Relaxed structures: Pd4Cu3Ga

One point defect at a time was put into Pd4Cu3Ga: Pd-on-Ga antisite; C interstitial. The perfect cell has 32 atoms. Its lattice was held, and the atoms relaxed.

A neutral Pd-on-Ga antisite in Pd4Cu3Ga (I4/mmm), 32-atom cell, relaxed in r2SCAN:
{"group": "I4/mmm", "cell": {"a": 5.999, "c": 23.842}, "sites": [["Cu", "4c", 0, 0.5, 0], ["Cu", "4e", 0, 0, 0.1216], ["Cu", "4e", 0, 0, 0.2525], ["Cu", "4e", 0, 0, 0.3707], ["Cu", "8g", 0, 0.5, 0.1244], ["Ga", "2b", 0, 0, 0.5], ["Ga", "4d", 0, 0.5, 0.25], ["Pd", "2a", 0, 0, 0], ["Pd", "16m", 0.2414, 0.2414, 0.4362], ["Pd", "16m", 0.2455, 0.2455, 0.1882]]}

A neutral Pd-on-Ga antisite in Pd4Cu3Ga (I4/mmm), 32-atom cell, relaxed in PBEsol:
{"group": "I4/mmm", "cell": {"a": 5.966, "c": 23.707}, "sites": [["Cu", "4c", 0, 0.5, 0], ["Cu", "4e", 0, 0, 0.1216], ["Cu", "4e", 0, 0, 0.2525], ["Cu", "4e", 0, 0, 0.3708], ["Cu", "8g", 0, 0.5, 0.1244], ["Ga", "2b", 0, 0, 0.5], ["Ga", "4d", 0, 0.5, 0.25], ["Pd", "2a", 0, 0, 0], ["Pd", "16m", 0.2419, 0.2419, 0.4362], ["Pd", "16m", 0.2453, 0.2453, 0.1881]]}

A neutral C interstitial in Pd4Cu3Ga (I4/mmm), 32-atom cell, relaxed in r2SCAN:
{"group": "C2/m", "cell": {"a": 24.585, "b": 5.999, "c": 5.999, "beta": 104.12}, "sites": [["C", "2d", 0, 0.5, 0.5], ["Cu", "4i", 0.0008, 0, 0.2434], ["Cu", "4i", 0.0011, 0.5, 0.802], ["Cu", "4i", 0.1271, 0, 0.389], ["Cu", "4i", 0.1274, 0.5, 0.8805], ["Cu", "4i", 0.2487, 0.5, 0.0042], ["Cu", "4i", 0.2492, 0, 0.5044], ["Ga", "4i", 0.1276, 0, 0.8686], ["Ga", "4i", 0.1283, 0.5, 0.3711], ["Pd", "8j", 0.0622, 0.2562, 0.5601], ["Pd", "8j", 0.0679, 0.2383, 0.0678], ["Pd", "8j", 0.188, 0.254, 0.6882], ["Pd", "8j", 0.1886, 0.2444, 0.1886]]}

A neutral C interstitial in Pd4Cu3Ga (I4/mmm), 32-atom cell, relaxed in PBEsol:
{"group": "C2/m", "cell": {"a": 24.446, "b": 5.966, "c": 5.966, "beta": 104.13}, "sites": [["C", "2d", 0, 0.5, 0.5], ["Cu", "4i", 0.0007, 0, 0.2439], ["Cu", "4i", 0.0013, 0.5, 0.8027], ["Cu", "4i", 0.1271, 0, 0.39], ["Cu", "4i", 0.1271, 0.5, 0.8806], ["Cu", "4i", 0.2488, 0.5, 0.005], ["Cu", "4i", 0.2491, 0, 0.505], ["Ga", "4i", 0.1276, 0, 0.8675], ["Ga", "4i", 0.1281, 0.5, 0.3709], ["Pd", "8j", 0.0619, 0.2569, 0.5598], ["Pd", "8j", 0.0679, 0.2374, 0.0682], ["Pd", "8j", 0.1881, 0.255, 0.6885], ["Pd", "8j", 0.1886, 0.2441, 0.1886]]}
